BaZn3Mn4O12 (Im-3)

The starting structure is that of SrFe4Cu3O12 (R-3), with Fe replaced by Mn, Cu replaced by Zn, and Sr replaced by Ba.

Method
VASP relaxed the atoms and the lattice in PBE+U, with PBE PAW potentials (O, Mn_pv, Zn, Ba_sv_GW), a 520 eV cutoff, Gaussian smearing of 0.05 eV, U = 3.9 eV on Mn d and 4×4×4 k-points along the computed cell's own vectors. r2SCAN was run once at that geometry, with no U, from the same starting spins. The spins are collinear and spin–orbit coupling is left out, so no moment has an orbital part. An atom's moment is the part within a sphere round it, so the atoms' moments needn't add up to the cell's. In a test, such moments on V to Ni lay typically 0.2 to 0.4 μB from measured ordered moments. In a test, a search of spin orders like the one below ended with antiparallel spins for three in four known antiferromagnets, and with parallel ones for seven in eight ferromagnets.

Computing times, on virtual CPUs of a shared server
Method | k-points | Work | Runs | Total CPU time
PBE+U (VASP) | 4×4×4 | 1 cell of 20 atoms, relaxed | 5 | 97 min
r2SCAN (VASP) | 4×4×4 | 1 cell of 20 atoms, fixed geometry | 1 | 21 min
A total includes any relaxation, mostly from another method's geometry, and further runs for band edges, spin states, other properties or references, whose cells and meshes can differ.

In a metal, r2SCAN tends to overstate moments. The PBE+U formation energy is against the pure elements, each relaxed by the same method but with no U on Mn. It includes the fitted corrections of Wang et al. (2021) that the Materials Project uses: −0.687 eV for each O and −1.668 eV for each Mn. In a test on known compounds, such values lay typically 0.05 eV per atom from measured enthalpies, and over 0.18 in one case of ten. It doesn't show whether the crystal is stable against other compounds.

Structure
The crystal is cubic (Im-3). Its 20-atom cell in JSON:
{"lattice_angstrom": [[5.3066, 3.0638, 2.1664], [-5.3066, 3.0638, 2.1664], [0.0, -6.1276, 2.1664]], "species": ["O", "O", "O", "O", "O", "O", "O", "O", "O", "O", "O", "O", "Mn", "Mn", "Mn", "Mn", "Zn", "Zn", "Zn", "Ba"], "fractional": [[0.6926, 0.1925, 0.8851], [0.3074, 0.8075, 0.1149], [0.3074, 0.1925, 0.4999], [0.6926, 0.8075, 0.5001], [0.8851, 0.6926, 0.1925], [0.1149, 0.3074, 0.8075], [0.4999, 0.3074, 0.1925], [0.5001, 0.6926, 0.8075], [0.1925, 0.8851, 0.6926], [0.8075, 0.1149, 0.3074], [0.1925, 0.4999, 0.3074], [0.8075, 0.5001, 0.6926], [0.0, 0.5, 0.0], [0.5, 0.0, 0.0], [0.0, 0.0, 0.5], [0.5, 0.5, 0.5], [0.5, 0.5, 0.0], [0.0, 0.5, 0.5], [0.5, 0.0, 0.5], [0.0, 0.0, 0.0]]}

Spin moments in μB, in the same order of atoms:
PBE+U: −0.13 −0.13 −0.13 −0.13 −0.13 −0.13 −0.13 −0.13 −0.13 −0.13 −0.13 −0.13 3.37 3.37 3.37 3.37 −0.01 −0.01 −0.01 0.00
r2SCAN: −0.01 −0.01 −0.01 −0.01 −0.01 −0.01 −0.01 −0.01 −0.01 −0.01 −0.01 −0.01 2.95 2.95 2.95 2.95 0.01 0.01 0.01 0.00

Results
Property | Method and value
Net spin moment of the 20-atom cell | PBE+U gives 12.00 μB, r2SCAN gives 12.00 μB
Formation energy | PBE+U gives −1.862 eV/atom
Volume | PBE+U gives 10.57 Å³ per atom

In PBE+U the state given has parallel spins, and no gap or one of under 0.1 eV. Its spins started with sizes of 5 μB on Mn. The crystal was first relaxed from a start with parallel spins, and two other patterns of signs were then tried at that geometry. The first state is the one given. The nearest other had antiparallel spins that don't cancel, with a net moment of 6.00 μB for this cell, and lay 35 meV per atom of Mn above it. An order that wasn't tried may lie lower. The relaxation kept the symmetry of the atoms and their starting spins. Any distortions of under 0.02 Å were then averaged out. The crystal started in the space group R-3 and ended in Im-3.